Relaxed structures: RbKAuSb

In RbKAuSb, one Au atom in 8 was replaced by Ni, Zn or Pb. All runs used one cell of 32 atoms, in which the atoms and the lattice relaxed.

RbKAuSb (Amm2), relaxed in r2SCAN+rVV10:
{"group": "Amm2", "cell": {"a": 6.632, "b": 10.633, "c": 7.913}, "sites": [["Au", "4c", 0.2546, 0, 0.6626], ["K", "4e", 0.5, 0.1683, 0.3358], ["Rb", "4d", 0, 0.1685, 0.9983], ["Sb", "2a", 0, 0, 0.4044], ["Sb", "2b", 0.5, 0, 0.9281]]}

Ni substituting for Au in RbKAuSb (Amm2), 1 in 8, spin-polarized, relaxed in r2SCAN:
32
Lattice="6.8169 0 -7.8861 6.7762 0 7.8517 0 -10.7637 0" pbc="T T T"
Sb 7.204 0 -4.526
Rb 6.821 -7.189 -3.998
Rb 6.821 -3.575 -3.998
Au 5.284 0 -2.703
Ni 8.799 0 -2.606
K 3.392 -7.159 -1.265
K 10.181 -7.218 -1.322
K 3.392 -3.605 -1.265
K 10.181 -3.546 -1.322
Sb 6.814 -5.382 -0.756
Sb 3.422 0 -0.794
Sb 10.117 0 -0.466
Rb 6.798 -8.961 -0.055
Rb 13.563 -8.987 -0.056
Rb 6.798 -1.802 -0.055
Rb 13.563 -1.777 -0.056
Au 5.073 -5.382 1.248
Au 1.699 -5.382 1.26
Au 8.537 -5.382 1.26
Au 11.82 -5.382 1.258
K 3.426 -8.933 2.548
K 3.426 -1.831 2.548
K 10.171 -8.977 2.738
K 10.171 -1.787 2.738
Sb 6.57 0 3.21
Sb 3.391 -5.382 3.309
Sb 10.18 -5.382 3.354
Rb 6.768 -7.189 3.876
Rb 6.768 -3.575 3.876
Au 8.378 0 5.135
Au 4.766 0 5.172
Sb 6.721 -5.382 7.125

Ni substituting for Au in RbKAuSb (Amm2), 1 in 8, spin-polarized, relaxed in PBEsol:
32
Lattice="6.632 0 -7.8421 6.6135 0 7.8261 0 -10.6739 0" pbc="T T T"
Sb 6.98 0 -4.488
Rb 6.648 -7.14 -3.939
Rb 6.648 -3.534 -3.939
Au 5.126 0 -2.626
Ni 8.59 0 -2.611
K 9.909 -7.174 -1.348
K 3.297 -7.12 -1.272
K 3.297 -3.553 -1.272
K 9.909 -3.5 -1.348
Sb 6.66 -5.337 -0.764
Sb 3.315 0 -0.697
Sb 9.85 0 -0.485
Rb 6.632 -8.866 -0.036
Rb 13.196 -8.889 -0.006
Rb 6.632 -1.808 -0.036
Rb 13.196 -1.785 -0.006
Au 4.954 -5.337 1.246
Au 1.644 -5.337 1.253
Au 8.344 -5.337 1.266
Au 11.509 -5.337 1.264
K 3.329 -8.838 2.537
K 3.329 -1.836 2.537
K 9.932 -8.888 2.704
K 9.932 -1.786 2.704
Sb 6.474 0 3.179
Sb 3.303 -5.337 3.309
Sb 9.929 -5.337 3.387
Rb 6.602 -7.142 3.884
Rb 6.602 -3.532 3.884
Au 4.64 0 5.094
Au 8.184 0 5.165
Sb 6.551 -5.337 7.07

Zn substituting for Au in RbKAuSb (Amm2), 1 in 8, relaxed in r2SCAN:
32
Lattice="6.8515 0 -7.9436 6.7843 0 7.8876 0 -10.7751 0" pbc="T T T"
Rb 6.816 -8.983 -7.883
Rb 6.816 -1.792 -7.883
Sb 7.155 0 -4.427
Rb 6.831 -7.168 -4.038
Rb 6.831 -3.607 -4.038
Au 5.165 0 -2.666
Zn 9.108 0 -2.749
K 3.39 -7.173 -1.306
K 10.252 -7.212 -1.304
K 3.39 -3.602 -1.306
K 10.252 -3.563 -1.304
Sb 6.793 -5.388 -0.755
Sb 3.321 0 -0.753
Sb 10.238 0 -0.416
Rb 6.857 -8.983 -0.101
Rb 6.857 -1.792 -0.101
Au 1.73 -5.388 1.278
Au 5.061 -5.388 1.261
Au 8.526 -5.388 1.254
Au 11.865 -5.388 1.253
K 3.476 -8.895 2.429
K 3.476 -1.88 2.429
K 10.138 -8.972 2.771
K 10.138 -1.803 2.771
Sb 6.679 0 3.114
Sb 3.399 -5.388 3.349
Sb 10.193 -5.388 3.329
Rb 6.769 -7.214 3.912
Rb 6.769 -3.561 3.912
Au 4.789 0 5.019
Au 8.3 0 5.19
Sb 6.75 -5.388 7.184

Zn substituting for Au in RbKAuSb (Amm2), 1 in 8, relaxed in PBEsol:
32
Lattice="6.4991 0 -8.0083 6.4822 0 7.9924 0 -10.6584 0" pbc="T T T"
Rb 6.486 -8.85 -7.874
Rb 6.486 -1.809 -7.874
Sb 6.722 0 -4.544
Rb 6.484 -7.101 -4.018
Rb 6.484 -3.557 -4.018
Zn 8.647 0 -2.824
Au 4.825 0 -2.712
K 3.219 -7.121 -1.373
K 3.219 -3.537 -1.373
K 9.755 -7.118 -1.327
K 9.755 -3.54 -1.327
Sb 6.47 -5.329 -0.793
Sb 3.149 0 -0.675
Sb 9.777 0 -0.489
Rb 6.485 -8.847 -0.036
Rb 6.485 -1.811 -0.036
Au 1.705 -5.329 1.296
Au 4.833 -5.329 1.288
Au 8.097 -5.329 1.291
Au 11.266 -5.329 1.295
K 3.312 -8.774 2.458
K 3.312 -1.885 2.458
K 9.664 -8.853 2.719
K 9.664 -1.806 2.719
Sb 6.386 0 3.136
Sb 3.268 -5.329 3.439
Sb 9.679 -5.329 3.419
Rb 6.457 -7.162 4.068
Rb 6.457 -3.496 4.068
Au 4.763 0 5.233
Au 7.908 0 5.301
Sb 6.47 -5.329 7.284

Pb substituting for Au in RbKAuSb (Amm2), 1 in 8, spin-polarized, relaxed in r2SCAN:
32
Lattice="7.1135 0 -7.8465 6.9916 0 7.7438 0 -10.7832 0" pbc="T T T"
Rb 6.949 -8.968 -7.61
Rb 6.949 -1.815 -7.61
Sb 6.413 0 -4.214
Rb 7.232 -7.194 -4.102
Rb 7.232 -3.59 -4.102
Pb 9.299 0 -3.463
Au 4.68 0 -2.275
K 3.5 -7.264 -1.338
K 10.652 -7.21 -1.304
K 10.652 -3.573 -1.304
K 3.5 -3.519 -1.338
Sb 6.901 -5.392 -0.819
Sb 10.57 0 -0.697
Rb 7.132 -9.014 -0.351
Rb 7.132 -1.769 -0.351
Sb 2.998 0 -0.27
Au 8.733 -5.392 1.104
Au 12.374 -5.392 1.17
Au 2.018 -5.392 1.335
Au 5.259 -5.392 1.26
K 4.054 -8.699 2.326
K 4.054 -2.084 2.326
K 10.385 -8.986 2.602
K 10.385 -1.797 2.602
Sb 10.521 -5.392 3.074
Sb 6.999 0 3.074
Sb 3.683 -5.392 3.421
Rb 7.127 -7.202 3.9
Rb 7.127 -3.582 3.9
Au 5.348 0 5.201
Au 8.575 0 5.208
Sb 7.172 -5.392 7.168

Pb substituting for Au in RbKAuSb (Amm2), 1 in 8, spin-polarized, relaxed in PBEsol:
32
Lattice="6.8895 0 -7.8659 6.7793 0 7.7701 0 -10.6776 0" pbc="T T T"
Rb 6.75 -8.86 -7.595
Rb 6.75 -1.818 -7.595
Sb 6.26 0 -4.281
Rb 6.984 -7.128 -4.073
Rb 6.984 -3.55 -4.073
Pb 9.103 0 -3.395
Au 4.516 0 -2.369
K 3.388 -7.201 -1.367
K 3.388 -3.476 -1.367
K 10.325 -7.154 -1.349
K 10.325 -3.523 -1.349
Sb 6.732 -5.339 -0.837
Sb 10.288 0 -0.636
Rb 6.902 -8.918 -0.322
Rb 6.902 -1.759 -0.322
Sb 2.938 0 -0.293
Au 8.466 -5.339 1.155
Au 11.946 -5.339 1.201
Au 1.942 -5.339 1.316
Au 5.119 -5.339 1.25
K 3.877 -8.6 2.293
K 3.877 -2.077 2.293
K 10.062 -8.869 2.58
K 10.062 -1.809 2.58
Sb 6.784 0 3.052
Sb 10.183 -5.339 3.166
Sb 3.567 -5.339 3.414
Rb 6.885 -7.157 3.958
Rb 6.885 -3.521 3.958
Au 8.284 0 5.234
Au 5.253 0 5.258
Sb 6.904 -5.339 7.176

Pb substituting for Au in RbKAuSb (Amm2), 1 in 8, spin-polarized, relaxed in r2SCAN+rVV10:
32
Lattice="6.9482 0 -7.8472 6.8283 0 7.7438 0 -10.6593 0" pbc="T T T"
Rb 6.783 -8.85 -7.568
Rb 6.783 -1.809 -7.568
Sb 6.267 0 -4.255
Rb 7.061 -7.108 -4.089
Rb 7.061 -3.551 -4.089
Pb 9.131 0 -3.454
Au 4.544 0 -2.319
K 3.417 -7.188 -1.36
K 3.417 -3.471 -1.36
K 10.401 -7.124 -1.314
K 10.401 -3.535 -1.314
Sb 6.761 -5.33 -0.834
Sb 10.339 0 -0.68
Rb 6.945 -8.919 -0.355
Rb 6.945 -1.74 -0.355
Sb 2.938 0 -0.256
Au 8.534 -5.33 1.138
Au 12.072 -5.33 1.177
Au 1.979 -5.33 1.321
Au 5.145 -5.33 1.261
K 3.961 -8.577 2.298
K 3.961 -2.082 2.298
K 10.12 -8.868 2.569
K 10.12 -1.791 2.569
Sb 6.852 0 3.029
Sb 10.285 -5.33 3.135
Sb 3.595 -5.33 3.444
Rb 6.954 -7.133 3.929
Rb 6.954 -3.526 3.929
Au 5.279 0 5.219
Au 8.349 0 5.223
Sb 6.992 -5.33 7.141
